Orthorhombic Pt2B from first principles

The starting structure is a calculated one from the Alexandria database (agm002137999).

Method
r2SCAN: meta-GGA DFT, gave the structure
HSE06: hybrid DFT, relaxed for itself

Computing times, on virtual CPUs of a shared AMD EPYC server
Method | k-points | One run
r2SCAN | 8×6×11 | 54 s on 1 CPU
r2SCAN+SOC | 8×6×11 | 1.8 min on 2 CPUs
HSE06 | 7×5×9 | 79 s on 2 CPUs
HSE12 | 7×5×9 | 78 s on 2 CPUs
One run is the wall time to compute the 6-atom cell from scratch, at fixed geometry with those k-points, plus any analysis of its bands, orbitals and charges, which differs between methods.

The plasma energy is the unscreened one, from the bands' slopes on the Fermi surface, which was sampled on a fine grid of its own, and not on the k-mesh. It is not the plasmon's energy, which is shifted by transitions between bands. Among metals that have been measured, Drude fits to optical data mostly come within 10% of such values for simple and noble metals. They are up to about 40% lower for transition metals and their compounds, and lower still for strongly correlated ones. The mean over directions is a root mean square. Spin-orbit coupling can matter with Pt: in tests on metals with 5d elements, it lowered the plasma energy by 5% typically and 17% at most. The product ρλ of resistivity and mean free path follows from the Fermi surface alone, which was sampled on a fine grid of its own, and not on the k-mesh. It assumes one mean free path λ for all electrons, and gives neither ρ nor λ by itself. The smaller it is, the less resistivity a thin film's or wire's surfaces add. As a guide to real films it is rough: among metals that have been measured, fits to resistivity against thickness match it for some, and are larger for most, at times tenfold. The mean over directions is a harmonic one. Spin-orbit coupling can matter with Pt: in tests on W and Pt, it raised ρλ by 10 to 25%. HSE06 tends to make a metal's bands too wide and its moments too large, so a GGA is often nearer to measurement.

Structure
data_Pt2B
_symmetry_space_group_name_H-M 'Pnnm'
_symmetry_Int_Tables_number 58
_cell_length_a 4.255
_cell_length_b 5.629
_cell_length_c 3.279
_cell_angle_alpha 90
_cell_angle_beta 90
_cell_angle_gamma 90
loop_
_atom_site_label
_atom_site_fract_x
_atom_site_fract_y
_atom_site_fract_z
B1 0 0 0
Pt1 0.2537 0.3353 0

Properties
Formation energy (eV/atom): r2SCAN gives −0.286, HSE06 gives −0.373
Volume per atom (Å³): r2SCAN gives 13.09, HSE06 gives 12.95
Drude plasma energy (mean over directions), in eV: r2SCAN gives 5.80
Resistivity times mean free path, ρλ (mean over directions), in 10⁻¹⁶ Ω m²: r2SCAN gives 13.28

It has no band gap in r2SCAN. It has none in HSE06 or HSE12 either.

Stability
At 0 K, PBEsol in a DFT program finds no imaginary vibration in a supercell of 144 atoms.